Computed properties of TaNbW2Mo8 (P-1)

This crystal was built from NbWMo4 (C2/m) by replacing 50% of the Nb by Ta in an ordered pattern.

Method
We optimised the atoms and lattice with plane-wave r2SCAN in our DFT code, keeping the symmetry. For comparison we relaxed it with the hybrid HSE06 (our DFT code) and PBEsol (our DFT code).

Computing times, on virtual CPUs of a shared AMD EPYC server
Method | k-points | One run
r2SCAN (our DFT code) | 7×6×5 | 1.7 min on 2 CPUs
PBEsol (our DFT code) | 7×6×5 | 2.2 min on 1 CPU
r2SCAN+SOC (our DFT code) | 7×6×5 | 3 min on 6 CPUs
HSE06 (our DFT code) | 7×6×5 | 2.1 min on 8 CPUs
One run is the wall time to compute the 12-atom cell from scratch, at fixed geometry with those k-points, plus any analysis of its bands, orbitals and charges, which differs between methods.

HSE06 tends to make a metal's bands too wide and its moments too large, so a GGA is often nearer to measurement. The density of states is a broadened average over interpolated bands, and can be 20% or more from the value at the Fermi level itself.

Structure
The crystal is triclinic (P-1). Its primitive cell in POSCAR format:
TaNbW2Mo8
1.0
-5.0231 1.5875 0.0028
-0.0002 6.3494 0.0006
-3.0285 -1.5878 -6.0289
Ta Nb Mo W
1 1 8 2
Direct
0 0 0
0 0.5 0
0.0013 0.8338 0.3372
0.0017 0.3339 0.3371
0.9987 0.1662 0.6628
0.9983 0.6661 0.6629
0.5047 0.0819 0.8315
0.5038 0.5816 0.8309
0.4953 0.9181 0.1685
0.4962 0.4184 0.1691
0.4989 0.7506 0.5012
0.5011 0.2494 0.4988

Properties
Property | r2SCAN | HSE06 | PBEsol
Formation energy (eV/atom) | −0.084 | −0.095 | −0.081
Volume per atom (Å³) | 16.03 | 15.83 | 15.72
Bulk modulus (GPa) | n/a | n/a | 273
Density of states within 0.4 eV of E_F (states/eV per atom) | 0.47 | 0.38 | 0.51
Shear modulus (GPa) | n/a | n/a | 125

It has no band gap in r2SCAN. It has none in HSE06 either. The machine-learned potential PET-OMAD-S disagrees on the shear modulus, giving 92 GPa. VdW-DF2 in the program VASP disagrees on the volume per atom, giving 17.20 Å³.

Stability
At 0 K, r2SCAN finds no imaginary vibration at the zone centre.